Ga2Al2Bi3Sb (C2)

Ga2Al2Bi3Sb was derived from GaAlBi2 (I-42d) by replacing 25% of the Bi by Sb in an ordered pattern.

Structure relaxed by r2SCAN in our DFT code. Also run on that structure: the hybrid TPSSh (VASP). Relaxed separately: PBEsol (our DFT code) and the machine-learned potential PET-MAD-S 1.6.

Computing times, on virtual CPUs of a shared Intel Xeon server
Method | k-points | One run
r2SCAN (our DFT code) | 6×6×6 | 2.6 min on 2 CPUs
PBEsol (our DFT code) | 6×6×6 | 3 min on 1 CPU
r2SCAN+rVV10 (our DFT code) | 6×6×6 | 97 s on 1 CPU
mTASK (VASP) | 6×6×6 | not given
TPSSh (VASP) | 3×3×3 | not given
HSE06 (VASP) | 3×3×3 | not given
PET-MAD-S 1.6 | n/a | under 1 s on 1 CPU
One run is the wall time to compute the 8-atom cell from scratch, at fixed geometry with those k-points, plus any analysis of its bands, orbitals and charges, which differs between methods.

Spin-orbit coupling is left out of the properties listed below, though the crystal holds Bi and Sb. TPSSh is a global hybrid on the meta-GGA TPSS. A review of the runs doubts the band gap from TPSSh (VASP), as the k-mesh, or the interpolation on it, may be too coarse.

Property | Method and value
Band gap (eV) | r2SCAN gives 0.00, TPSSh gives 0.18, PBEsol gives 0.00
Formation energy (eV/atom) | r2SCAN gives −0.066, PBEsol gives 0.036, PET-MAD-S 1.6 gives −0.067
Volume per atom (Å³) | r2SCAN gives 31.39, PBEsol gives 31.10, PET-MAD-S 1.6 gives 31.45
Bulk modulus (GPa) | PBEsol gives 45, PET-MAD-S 1.6 gives 45
Shear modulus (GPa) | PBEsol gives 23, PET-MAD-S 1.6 gives 25
Debye temperature from elasticity (K) | PBEsol gives 204, PET-MAD-S 1.6 gives 210

It has no band gap in r2SCAN.

At 0 K, r2SCAN finds no imaginary vibration at the zone centre. Its r2SCAN energy of mixing from GaAlBi2 and GaAlSb2 in the I-42d structure is +4 meV/atom.

data_Ga2Al2Bi3Sb
_symmetry_space_group_name_H-M 'C2'
_symmetry_Int_Tables_number 5
_cell_length_a 14.107
_cell_length_b 6.309
_cell_length_c 6.308
_cell_angle_alpha 90
_cell_angle_beta 116.53
_cell_angle_gamma 90
loop_
_atom_site_label
_atom_site_fract_x
_atom_site_fract_y
_atom_site_fract_z
Al1 0.123 0.3801 0.3681
Ga1 0.3766 0.37 0.1214
Sb1 0 0.6268 0
Bi1 0.25 0.1251 0.249
Bi2 0 0.1229 0.5